Relaxed structures: CaCrO3

Films of CaCrO3 with (001) faces were cut to different thicknesses. Each has the bulk's composition, and bare surfaces. The in-plane lattice was held at the bulk's, and all atoms relaxed.

CaCrO3 (Pnma), spin-polarized, not the ground state, relaxed in r2SCAN:
{"group": "Pnma", "cell": {"a": 5.348, "b": 7.439, "c": 5.255}, "sites": [["Ca", "4c", 0.0408, 0.25, 0.4929], ["Cr", "4a", 0, 0, 0], ["O", "4c", 0.0164, 0.75, 0.0707], ["O", "8d", 0.2073, 0.5368, 0.712]]}

CaCrO3 (Pnma), spin-polarized, not the ground state, relaxed in PBEsol:
{"group": "Pnma", "cell": {"a": 5.305, "b": 7.405, "c": 5.228}, "sites": [["Ca", "4c", 0.0419, 0.25, 0.4914], ["Cr", "4a", 0, 0, 0], ["O", "4c", 0.0136, 0.75, 0.0719], ["O", "8d", 0.2104, 0.5377, 0.7097]]}

The (001) surface of CaCrO3 (Pnma), 5.2 Å film, spin-polarized, not the ground state, relaxed in r2SCAN:
20
Lattice="5.3364 0 0 0 7.4437 0 0 0 17.8064" pbc="T T F"
O 1.569 0.085 6.623
O 1.569 3.636 6.623
O 5.176 5.583 7.286
Ca 2.696 5.583 7.411
Cr 0.202 3.765 7.628
Cr 0.202 7.401 7.628
Ca 2.725 1.861 7.672
O 5.149 1.861 7.7
O 3.697 3.863 8.556
O 3.697 7.303 8.556
O 1.029 3.863 9.251
O 1.029 7.303 9.251
Ca 0.057 1.861 10.134
O 2.481 1.861 10.107
Cr 2.87 3.765 10.178
Cr 2.87 7.401 10.178
Ca 0.028 5.583 10.395
O 2.508 5.583 10.52
O 4.237 0.085 11.183
O 4.237 3.636 11.183

The (001) surface of CaCrO3 (Pnma), 5.2 Å film, spin-polarized, not the ground state, relaxed in PBEsol:
20
Lattice="5.3045 0 0 0 7.4053 0 0 0 17.8064" pbc="T T F"
O 1.571 0.099 6.653
O 1.571 3.604 6.653
Ca 2.698 5.554 7.234
O 5.16 5.554 7.268
Ca 2.719 1.851 7.633
Cr 0.209 3.762 7.693
Cr 0.209 7.346 7.693
O 5.111 1.851 7.762
O 3.637 3.886 8.511
O 3.637 7.222 8.511
O 0.985 3.886 9.296
O 0.985 7.222 9.296
O 2.459 1.851 10.045
Cr 2.861 3.762 10.113
Cr 2.861 7.346 10.113
Ca 0.067 1.851 10.173
O 2.508 5.554 10.539
Ca 0.046 5.554 10.573
O 4.223 0.099 11.153
O 4.223 3.604 11.153

The (001) surface of CaCrO3 (Pnma), 7.8 Å film, spin-polarized, not the ground state, relaxed in r2SCAN:
30
Lattice="5.3364 0 0 0 7.4437 0 0 0 20.4203" pbc="T T F"
O 1.49 3.847 6.57
O 1.49 7.319 6.57
O 4.948 5.583 7.334
Ca 2.551 1.861 7.526
O 0.144 1.861 7.594
Cr 0.155 3.819 7.596
Cr 0.155 7.346 7.596
Ca 2.685 5.583 7.794
O 3.735 0.156 8.544
O 3.735 3.566 8.544
O 1.055 4.06 9.149
O 1.055 7.106 9.149
Ca 5.28 1.861 9.902
O 2.289 1.861 10.115
Cr 2.668 0 10.21
Cr 2.668 3.722 10.21
O 3.048 5.583 10.306
Ca 0.057 5.583 10.518
O 4.281 0.338 11.272
O 4.281 3.384 11.272
O 1.601 3.878 11.876
O 1.601 7.287 11.876
Ca 2.651 1.861 12.627
Cr 5.181 0.097 12.824
Cr 5.181 3.625 12.824
O 5.192 5.583 12.827
Ca 2.785 5.583 12.895
O 0.388 1.861 13.086
O 3.846 0.125 13.85
O 3.846 3.597 13.85

The (001) surface of CaCrO3 (Pnma), 7.8 Å film, spin-polarized, not the ground state, relaxed in PBEsol:
30
Lattice="5.3045 0 0 0 7.4053 0 0 0 20.4203" pbc="T T F"
O 1.548 3.816 6.601
O 1.548 7.292 6.601
O 4.963 5.554 7.332
Ca 2.575 1.851 7.506
O 0.144 1.851 7.585
Cr 0.198 3.804 7.623
Cr 0.198 7.304 7.623
Ca 2.714 5.554 7.776
O 3.728 0.156 8.57
O 3.728 3.546 8.57
O 1.067 4.058 9.169
O 1.067 7.05 9.169
Ca 5.237 1.851 9.877
O 2.256 1.851 10.102
Cr 2.652 0 10.21
Cr 2.652 3.703 10.21
O 3.049 5.554 10.319
Ca 0.067 5.554 10.544
O 4.238 0.355 11.251
O 4.238 3.348 11.251
O 1.577 3.859 11.85
O 1.577 7.249 11.85
Ca 2.59 1.851 12.644
Cr 5.107 0.101 12.798
Cr 5.107 3.601 12.798
O 5.161 5.554 12.836
Ca 2.73 5.554 12.914
O 0.342 1.851 13.088
O 3.756 0.113 13.82
O 3.756 3.589 13.82

The (001) surface of CaCrO3 (Pnma), 10.5 Å film, spin-polarized, not the ground state, relaxed in r2SCAN:
40
Lattice="5.3364 0 0 0 7.4437 0 0 0 23.0343" pbc="T T F"
O 1.536 0.068 6.59
O 1.536 3.654 6.59
O 5.12 5.583 7.23
Ca 2.809 1.861 7.573
Cr 0.187 3.777 7.597
Ca 2.641 5.583 7.639
Cr 0.187 7.388 7.597
O 5.203 1.861 7.666
O 3.761 3.834 8.588
O 3.761 7.332 8.588
O 1.069 4.03 9.141
O 1.069 7.135 9.141
O 2.497 1.861 9.819
Cr 2.698 0.024 10.2
Ca 0.15 1.861 10.162
Cr 2.698 3.697 10.2
Ca 5.132 5.583 10.262
O 2.807 5.583 10.48
O 4.25 0.263 11.276
O 4.25 3.459 11.276
O 1.582 0.263 11.759
O 1.582 3.459 11.759
O 0.139 5.583 12.554
Cr 0.03 0.024 12.834
Cr 0.03 3.697 12.834
Ca 2.464 5.583 12.772
Ca 2.818 1.861 12.873
O 5.165 1.861 13.216
O 3.738 4.03 13.894
O 3.738 7.135 13.894
O 1.093 3.834 14.446
O 1.093 7.332 14.446
O 2.535 1.861 15.368
Cr 2.856 3.777 15.437
Ca 5.309 5.583 15.395
Cr 2.856 7.388 15.437
Ca 0.141 1.861 15.462
O 2.451 5.583 15.804
O 4.205 0.068 16.445
O 4.205 3.654 16.445

The (001) surface of CaCrO3 (Pnma), 10.5 Å film, spin-polarized, not the ground state, relaxed in PBEsol:
40
Lattice="5.3045 0 0 0 7.4053 0 0 0 23.0343" pbc="T T F"
O 1.557 0.088 6.629
O 1.557 3.615 6.629
O 5.125 5.554 7.243
Ca 2.664 5.554 7.517
Ca 2.806 1.851 7.586
O 5.166 1.851 7.722
Cr 0.207 3.76 7.655
Cr 0.207 7.348 7.655
O 3.722 3.854 8.601
O 3.722 7.253 8.601
O 1.057 4.016 9.181
O 1.057 7.092 9.181
O 2.472 1.851 9.818
Cr 2.673 0.018 10.2
Ca 0.157 1.851 10.194
Cr 2.673 3.684 10.2
Ca 5.045 5.554 10.257
O 2.757 5.554 10.526
O 4.212 0.272 11.26
O 4.212 3.431 11.26
O 1.559 0.272 11.774
O 1.559 3.431 11.774
O 0.104 5.554 12.508
Cr 0.021 0.018 12.834
Ca 2.809 1.851 12.84
Cr 0.021 3.684 12.834
Ca 2.392 5.554 12.778
O 5.124 1.851 13.216
O 3.709 4.016 13.853
O 3.709 7.092 13.853
O 1.07 3.854 14.433
O 1.07 7.253 14.433
O 2.514 1.851 15.312
Ca 0.154 1.851 15.448
Cr 2.859 3.76 15.379
Cr 2.859 7.348 15.379
Ca 0.012 5.554 15.517
O 2.473 5.554 15.791
O 4.209 0.088 16.405
O 4.209 3.615 16.405
